Relaxed structures: In5GaP6

One point defect at a time was put into In5GaP6: P vacancy (site 4 of 6); In vacancy (site 3 of 5). The perfect cell has 36 atoms. Its lattice was held, and the atoms relaxed.

In5GaP6 (Cm), relaxed in r2SCAN+D3(BJ):
{"group": "Cm", "cell": {"a": 17.898, "b": 4.102, "c": 8.214, "beta": 103.27}, "sites": [["Ga", "2a", 0.4994, 0.5, 0.5], ["In", "2a", 0.1627, 0.5, 0.337], ["In", "2a", 0.1662, 0.5, 0.827], ["In", "2a", 0.3343, 0, 0.1726], ["In", "2a", 0.3366, 0, 0.6631], ["In", "2a", 0.4999, 0.5, 0], ["P", "2a", 0.0737, 0.5, 0.5383], ["P", "2a", 0.0841, 0.5, 0.0402], ["P", "2a", 0.2475, 0, 0.3766], ["P", "2a", 0.2527, 0, 0.8738], ["P", "2a", 0.4209, 0.5, 0.223], ["P", "2a", 0.4218, 0.5, 0.6985]]}

A neutral P vacancy (site 4 of 6) in In5GaP6 (Cm), 36-atom cell, relaxed in r2SCAN:
35
Lattice="-1.8943 -4.1207 8.0307 -8.9894 -6.181 0.002 8.9894 -6.181 -0.002" pbc="T T T"
In 0.048 -8.238 0.033
In -8.952 -6.169 0.013
P 1.547 -6.182 0.145
P 1.457 -2.061 0.32
P 1.411 -10.297 0.612
In -3.29 -10.255 1.387
In 5.617 -8.311 1.371
In -3.395 -6.136 1.411
P -1.853 -8.176 1.768
P 7.107 -6.209 1.762
P -1.823 -4.131 1.772
In 2.352 -6.139 2.593
In -6.668 -8.157 2.715
P -5.239 -10.243 3.007
P 3.683 -8.257 3.034
P -5.351 -6.022 3.065
In 1.892 -10.148 3.26
Ga -1.217 -12.827 3.949
Ga -0.772 -8.223 3.904
Ga -0.96 -4.16 4.01
P 0.378 -6.127 4.255
P -8.65 -8.316 4.395
In -4.169 -10.242 5.3
In 4.786 -8.238 5.311
In -4.145 -6.245 5.282
P -2.586 -8.261 5.529
P -2.721 -12.343 5.636
P -2.724 -4.126 5.619
In 1.517 -10.326 6.331
In 1.447 -6.163 6.61
In -7.629 -8.238 6.819
P 2.925 -12.404 6.978
P -6.092 -10.274 7
P 2.899 -8.238 7.005
In -1.858 -8.263 7.992

A neutral P vacancy (site 4 of 6) in In5GaP6 (Cm), 36-atom cell, relaxed in PBEsol (doubtful: it relaxed to a cell whose proportions differ from the given one's by over 8%):
35
Lattice="-1.8859 -4.1036 7.9974 -8.9429 -6.1555 0.0036 8.9429 -6.1555 -0.0036" pbc="T T T"
In 0.043 -8.206 0.037
In -8.906 -6.143 0.013
P 1.539 -6.158 0.144
P 1.451 -2.053 0.318
P 1.406 -10.256 0.621
In -3.273 -10.213 1.377
In 5.587 -8.277 1.363
In -3.385 -6.109 1.41
P 7.066 -6.184 1.746
P -1.845 -8.142 1.77
P -1.814 -4.116 1.761
In 2.343 -6.114 2.582
In -6.633 -8.118 2.708
P -5.212 -10.197 2.994
P 3.655 -8.234 3.015
P -5.338 -5.977 3.051
In 1.852 -10.101 3.257
Ga -1.194 -12.756 3.935
Ga -0.746 -8.215 3.891
Ga -0.954 -4.145 3.992
P 0.377 -6.112 4.236
P -8.6 -8.288 4.383
In -4.147 -10.197 5.28
In 4.764 -8.202 5.278
In -4.121 -6.221 5.251
P -2.563 -8.228 5.5
P -2.711 -12.288 5.619
P -2.712 -4.109 5.596
In 1.506 -10.283 6.311
In 1.44 -6.135 6.581
In -7.593 -8.204 6.795
P 2.909 -12.353 6.941
P -6.06 -10.23 6.973
P 2.882 -8.204 6.969
In -1.852 -8.229 7.956

A neutral P vacancy (site 4 of 6) in In5GaP6 (Cm), 36-atom cell, relaxed in r2SCAN+D3(BJ):
35
Lattice="-1.8848 -4.1016 7.9953 -8.9488 -6.1524 0.001 8.9488 -6.1524 -0.001" pbc="T T T"
In 0.044 -8.2 0.032
In -8.913 -6.142 0.009
P 1.541 -6.155 0.142
P 1.454 -2.051 0.319
P 1.403 -10.25 0.616
In -3.274 -10.208 1.378
In 5.59 -8.275 1.37
In -3.387 -6.104 1.411
P -1.846 -8.136 1.762
P 7.077 -6.181 1.757
P -1.811 -4.113 1.764
In 2.346 -6.107 2.579
In -6.635 -8.111 2.705
P -5.214 -10.19 2.994
P 3.656 -8.226 3.02
P -5.341 -5.973 3.052
In 1.837 -10.086 3.259
Ga -1.2 -12.761 3.934
Ga -0.75 -8.198 3.877
Ga -0.951 -4.143 3.992
P 0.38 -6.103 4.234
P -8.606 -8.28 4.381
In -4.122 -6.219 5.25
In -4.146 -10.192 5.277
In 4.765 -8.2 5.283
P -2.56 -8.225 5.495
P -2.706 -12.284 5.61
P -2.71 -4.107 5.592
In 1.507 -10.288 6.303
In 1.444 -6.138 6.579
In -7.594 -8.202 6.795
P 2.919 -12.351 6.948
P -6.06 -10.229 6.971
P 2.886 -8.208 6.973
In -1.849 -8.223 7.954

A neutral In vacancy (site 3 of 5) in In5GaP6 (Cm), 36-atom cell, relaxed in r2SCAN:
35
Lattice="-1.8943 -4.1207 8.0307 -8.9894 -6.181 0.002 8.9894 -6.181 -0.002" pbc="T T T"
In 8.979 -6.186 0.001
In -0.057 -4.138 0.04
In -0.06 -8.22 0.05
P 1.418 -10.291 0.325
P 1.436 -6.18 0.319
P 1.418 -2.073 0.335
In -3.305 -10.231 1.416
In 5.696 -8.312 1.359
P -1.912 -8.117 1.807
P 7.122 -6.178 1.79
P -1.908 -4.233 1.797
In 2.36 -10.381 2.689
In -6.644 -8.165 2.708
In 2.285 -6.18 2.709
P -5.052 -6.188 2.802
P 3.736 -8.25 3.007
P -5.268 -10.288 3.058
Ga -0.965 -12.359 4.021
Ga -0.975 -8.237 3.983
Ga -0.97 -4.137 3.981
P 0.334 -10.318 4.295
P -8.673 -8.236 4.307
P 0.311 -6.18 4.34
In -4.197 -6.192 5.196
In 4.793 -8.241 5.323
In -4.266 -10.293 5.416
P -2.742 -12.347 5.629
P -2.729 -8.253 5.618
P -2.732 -4.127 5.602
In 1.426 -10.303 6.636
In -7.548 -8.295 6.655
In 1.448 -6.12 6.671
P 2.9 -12.374 6.964
P 2.881 -8.228 7.031
P -6.083 -10.293 7.215

A neutral In vacancy (site 3 of 5) in In5GaP6 (Cm), 36-atom cell, relaxed in PBEsol (doubtful: it relaxed to a cell whose proportions differ from the given one's by over 8%):
35
Lattice="-1.8859 -4.1036 7.9974 -8.9429 -6.1555 0.0036 8.9429 -6.1555 -0.0036" pbc="T T T"
In 8.932 -6.162 0.001
In -0.085 -8.185 0.073
In -0.085 -4.123 0.058
P 1.408 -10.243 0.324
P 1.42 -6.153 0.316
P 1.407 -2.072 0.338
In 5.683 -8.294 1.342
In -3.274 -10.18 1.422
P -1.964 -8.009 1.795
P 7.082 -6.155 1.78
P -1.964 -4.295 1.778
In 2.371 -10.358 2.674
In -6.585 -8.11 2.697
P -4.937 -6.162 2.711
In 2.272 -6.154 2.698
P 3.723 -8.218 2.984
P -5.238 -10.243 3.059
Ga -0.967 -4.115 3.94
Ga -0.955 -12.31 4.008
Ga -0.976 -8.203 3.951
P 0.34 -10.273 4.263
P -8.616 -8.204 4.285
P 0.308 -6.151 4.326
In -4.177 -6.166 5.149
In 4.765 -8.205 5.3
In -4.264 -10.249 5.422
P -2.731 -12.293 5.616
P -2.719 -8.219 5.599
P -2.716 -4.109 5.574
In 1.414 -10.259 6.604
In -7.503 -8.276 6.629
In 1.444 -6.082 6.649
P 2.886 -12.325 6.918
P 2.863 -8.191 7.01
P -6.034 -10.251 7.279

A neutral In vacancy (site 3 of 5) in In5GaP6 (Cm), 36-atom cell, relaxed in r2SCAN+D3(BJ):
35
Lattice="-1.8848 -4.1016 7.9953 -8.9488 -6.1524 0.001 8.9488 -6.1524 -0.001" pbc="T T T"
In 8.935 -6.158 0.003
In -0.07 -4.123 0.047
In -0.072 -8.178 0.059
P 1.408 -10.239 0.322
P 1.429 -6.151 0.315
P 1.408 -2.068 0.335
In 5.677 -8.282 1.348
In -3.287 -10.178 1.417
P -1.927 -8.047 1.801
P 7.088 -6.15 1.785
P -1.925 -4.249 1.787
In 2.359 -10.34 2.673
In -6.605 -8.119 2.694
In 2.274 -6.152 2.697
P -4.994 -6.16 2.755
P 3.723 -8.213 2.99
P -5.245 -10.24 3.054
Ga -0.958 -12.302 4.004
Ga -0.97 -8.197 3.961
Ga -0.964 -4.117 3.955
P 0.336 -10.27 4.268
P -8.63 -8.199 4.285
P 0.311 -6.15 4.325
In -4.173 -6.163 5.159
In 4.772 -8.202 5.3
In -4.253 -10.245 5.407
P -2.728 -12.289 5.607
P -2.715 -8.216 5.594
P -2.716 -4.108 5.575
In 1.42 -10.254 6.602
In -7.511 -8.261 6.625
In 1.444 -6.087 6.646
P 2.891 -12.317 6.924
P 2.869 -8.189 7.006
P -6.047 -10.245 7.224
